Relaxed structures: FeCo2Ni

A uniaxial stress strained FeCo2Ni along [010]. Positive strain is tensile. Indices refer to the conventional cell of the ordered crystal (C2/m). On the hexagonal axes of the simpler crystal in which Fe and Ni aren't told apart, [010] is of the type <11-20>. The atoms and the rest of the lattice relaxed, so that the only stress is the imposed one.

FeCo2Ni (C2/m), spin-polarized, relaxed in r2SCAN+rVV10 (VASP):
{"group": "C2/m", "cell": {"a": 8.227, "b": 2.462, "c": 4.352, "beta": 98.87}, "sites": [["Co", "4i", 0.2457, 0.5, 0.2433], ["Fe", "2d", 0, 0.5, 0.5], ["Ni", "2a", 0, 0, 0]]}

FeCo2Ni (C2/m), -1.5% uniaxial strain along [010], spin-polarized, relaxed in PBE (GPAW):
{"group": "C2/m", "cell": {"a": 8.307, "b": 2.458, "c": 4.41, "beta": 98.93}, "sites": [["Co", "4i", 0.2479, 0.5, 0.2452], ["Fe", "2d", 0, 0.5, 0.5], ["Ni", "2a", 0, 0, 0]]}

FeCo2Ni (C2/m), +1.5% uniaxial strain along [010], spin-polarized, relaxed in PBE (GPAW):
{"group": "C2/m", "cell": {"a": 8.285, "b": 2.533, "c": 4.352, "beta": 100.04}, "sites": [["Co", "4i", 0.248, 0.5, 0.2458], ["Fe", "2d", 0, 0.5, 0.5], ["Ni", "2a", 0, 0, 0]]}

FeCo2Ni (C2/m), +3% uniaxial strain along [010], spin-polarized, relaxed in PBE (GPAW):
{"group": "C2/m", "cell": {"a": 8.275, "b": 2.57, "c": 4.321, "beta": 100.72}, "sites": [["Co", "4i", 0.2482, 0.5, 0.2462], ["Fe", "2d", 0, 0.5, 0.5], ["Ni", "2a", 0, 0, 0]]}

FeCo2Ni (C2/m), +3% uniaxial strain along [010], spin-polarized, relaxed in r2SCAN+rVV10 (VASP):
{"group": "C2/m", "cell": {"a": 8.195, "b": 2.536, "c": 4.299, "beta": 100.08}, "sites": [["Co", "4i", 0.2462, 0.5, 0.2437], ["Fe", "2d", 0, 0.5, 0.5], ["Ni", "2a", 0, 0, 0]]}

FeCo2Ni (C2/m), +3% uniaxial strain along [010], other dimensions held, spin-polarized, relaxed in PBE (GPAW):
{"group": "C2/m", "cell": {"a": 8.296, "b": 2.57, "c": 4.382, "beta": 99.46}, "sites": [["Co", "4i", 0.2477, 0.5, 0.2456], ["Fe", "2d", 0, 0.5, 0.5], ["Ni", "2a", 0, 0, 0]]}
